Relaxed structures: Sc4AlN5

Shear strain was applied to Sc4AlN5 between [11-20] and [0001]. The strain is the decrease of the right angle between them, in hundredths of a radian. Indices refer to the conventional cell of the ordered crystal (R-3m). On the cubic axes of the simpler crystal in which Al and Sc aren't told apart, [0001] is of the type <111> and [11-20] is of the type <110>. Only the atoms relaxed in the strained cells.

Sc4AlN5 (R-3m), +1.8% shear strain between [11-20] and [0001], relaxed in PBEsol (VASP):
{"group": "P-1", "cell": {"a": 3.113, "b": 3.113, "c": 12.748, "alpha": 89.49, "beta": 83.5, "gamma": 60.0}, "sites": [["Al", "1a", 0, 0, 0], ["N", "1g", 0, 0.5, 0.5], ["N", "2i", 0.1985, 0.8997, 0.7056], ["N", "2i", 0.3968, 0.2997, 0.9112], ["Sc", "2i", 0.2019, 0.4008, 0.1914], ["Sc", "2i", 0.4006, 0.8003, 0.3972]]}

Sc4AlN5 (R-3m), +3.6% shear strain between [11-20] and [0001], relaxed in PBEsol (VASP):
{"group": "P-1", "cell": {"a": 3.113, "b": 3.113, "c": 12.722, "alpha": 88.98, "beta": 84.0, "gamma": 60.01}, "sites": [["Al", "1a", 0, 0, 0], ["N", "1g", 0, 0.5, 0.5], ["N", "2i", 0.201, 0.8977, 0.7056], ["N", "2i", 0.4013, 0.2958, 0.9112], ["Sc", "2i", 0.1978, 0.4043, 0.1914], ["Sc", "2i", 0.3992, 0.8015, 0.3972]]}

Sc4AlN5 (R-3m), +5.4% shear strain between [11-20] and [0001], relaxed in PBEsol (VASP):
{"group": "P-1", "cell": {"a": 3.113, "b": 3.113, "c": 12.696, "alpha": 88.46, "beta": 84.51, "gamma": 60.02}, "sites": [["Al", "1a", 0, 0, 0], ["N", "1g", 0, 0.5, 0.5], ["N", "2i", 0.2035, 0.8958, 0.7055], ["N", "2i", 0.406, 0.2921, 0.911], ["Sc", "2i", 0.1934, 0.4078, 0.1916], ["Sc", "2i", 0.3977, 0.8027, 0.3973]]}
